Trigonal BaZrAs2O8 from first principles

BaZrAs2O8 was derived from BaHfAs2O8 (P-3) by replacing Hf by Zr.

The geometry is from HSE06 (our DFT code, 420 eV cutoff) under symmetry constraints. Single-point runs followed with the hybrid DD-r2SCANH+SOC (our DFT code). Values from r2SCAN (our DFT code) and the machine-learned potential SevenNet-0 follow a separate relaxation.

Computing times, on virtual CPUs of a shared AMD EPYC server
Method | k-points | One run
HSE06 (our DFT code) | 6×6×4 | 50 s on 4 CPUs
HSE06 (VASP) | 3×3×2 | not given
r2SCAN (our DFT code) | 6×6×4 | 39 s on 1 CPU
MS0 (VASP) | 6×6×4 | not given
DD-r2SCANH+SOC (our DFT code) | 3×3×2 | 3.7 min on 2 CPUs
HSE06+BSE (VASP) | 5×5×3 | not given
SevenNet-0 | n/a | under 1 s on 1 CPU
One run is the wall time to compute the 12-atom cell from scratch, at fixed geometry with those k-points, plus any analysis of its bands, orbitals and charges, which differs between methods. One run of DD-r2SCANH+SOC (our DFT code) leaves out the run for its permittivity. Semilocal runs correct the energies, forces and stresses of HSE06 (VASP) for a coarse k-mesh, and a single run's time leaves them out. The time of a method with +BSE in its name includes its semilocal bands and screening, but not the run whose gap it borrows.

DD-r2SCANH is a dielectric-dependent global hybrid on r2SCAN, whose share of exact exchange is 1/ε∞. By the cell's electronic permittivity in r2SCAN, 1/ε∞ is 32.2%.

data_BaZrAs2O8
_symmetry_space_group_name_H-M 'P-3'
_symmetry_Int_Tables_number 147
_cell_length_a 5.409
_cell_length_b 5.409
_cell_length_c 7.661
_cell_angle_alpha 90
_cell_angle_beta 90
_cell_angle_gamma 120
loop_
_atom_site_label
_atom_site_fract_x
_atom_site_fract_y
_atom_site_fract_z
O1 0.3333 0.6667 0.0398
O2 0.1085 0.3358 0.3304
As1 0.3333 0.6667 0.2548
Ba1 0 0 0
Zr1 0 0 0.5

Band gap (eV): HSE06 gives 5.98, r2SCAN gives 4.83, DD-r2SCANH+SOC gives 7.85
Formation energy (eV/atom): HSE06 gives −2.285, r2SCAN gives −2.382, SevenNet-0 gives −2.189
Volume per atom (Å³): HSE06 gives 16.18, r2SCAN gives 15.68, SevenNet-0 gives 16.65
Bulk modulus (GPa): SevenNet-0 gives 32
Harmonic-mean electron mass (m_e): r2SCAN gives 1.509
Shear modulus (GPa): SevenNet-0 gives 23
Debye temperature from elasticity (K): SevenNet-0 gives 301

In HSE06 the gap is indirect. PBEsol in the program VASP disagrees on the harmonic-mean electron mass, giving 0.598 m_e. TASK in the program GPAW has no result, as it didn't converge within the allowed steps. Excitons were added by the Bethe-Salpeter equation (HSE06+BSE, in VASP), on PBEsol bands moved rigidly to the gap of HSE06. In tests, such excitons' binding energies lay up to 35% above those of published calculations. The ions are held still. In a polar crystal their screening weakens the real binding, at times severalfold if it is well under 1 eV. The equation's k-mesh and limited bands can put its refractive index 5% off, or 10% near the absorption edge. HSE06's gap is often 1 to 3 eV too narrow in a wide-gap crystal, and about 1 eV in a thin film, which puts the excitons too low by as much, and an index up to 15% too high. In HSE06+BSE, the lowest direct exciton's binding energy is 1.06 eV, the lowest bright exciton's energy is 4.98 eV and the mean refractive index at 589 nm is 1.88. The binding energy counts from the smallest direct gap, and that exciton is bright.

At 0 K, PBEsol in the program VASP finds it unstable, with imaginary vibration at the zone centre (down to 49i cm⁻¹).